Tetragonal Bi4O4Br3Cl from first principles

This crystal was built from BiOBr (P4/nmm) by replacing 25% of the Br by Cl in an ordered pattern.

Method
The geometry is from PBE+D3(BJ) (VASP, 520 eV cutoff) under symmetry constraints.

Computing times, on virtual CPUs of a shared server
Method | k-points | One run
PBE+D3(BJ) (VASP) | 5×5×5 | 5.1 min on 1 CPU
One run is the wall time to compute the 12-atom cell from scratch, at fixed geometry with those k-points, plus any analysis of its bands, orbitals and charges, which differs between methods.

Spin-orbit coupling is left out of the properties listed below, though the crystal holds Bi. The formation energy's elemental references include the Br2 molecule.

Properties
Method | Band gap (eV) | Formation energy (eV/atom) | Volume per atom (Å³) | Mean static permittivity
PBE+D3(BJ) | 2.24 | −1.334 | 20.41 | 41.1

In PBE+D3(BJ) the gap is indirect; the valence edge is mainly Br p and O p; the conduction edge is mainly Bi p.

Experiment
The measured band gap is 2.82 eV (Ren et al., 2013; one of 2 reports; on samples of about this composition whose sites are disordered), while PBE+D3(BJ) gives 2.24 eV. The measured lattice constant a is 3.9118 Å (Ren et al., 2013; on samples of about this composition whose sites are disordered), while PBE+D3(BJ) gives 3.928 Å for the parent's cell size. The measured lattice constant c is 7.92986 Å (Ren et al., 2013; on samples of about this composition whose sites are disordered), while PBE+D3(BJ) gives 7.937 Å for the parent's cell size.

Stability
At 0 K, PBE+D3(BJ) finds no imaginary vibration at the zone centre.

Structure
{"space_group": "I4mm (No. 107)", "abc_angstrom": [5.555, 5.555, 15.874], "angles": [90, 90, 90], "sites": [["O", "8c", 0.2503, 0.2503, 0.2489], ["Cl", "2a", 0, 0, 0.084], ["Br", "2a", 0, 0, 0.5736], ["Br", "4b", 0, 0.5, 0.426], ["Bi", "4b", 0, 0.5, 0.169], ["Bi", "2a", 0, 0, 0.8287], ["Bi", "2a", 0, 0, 0.3283]]}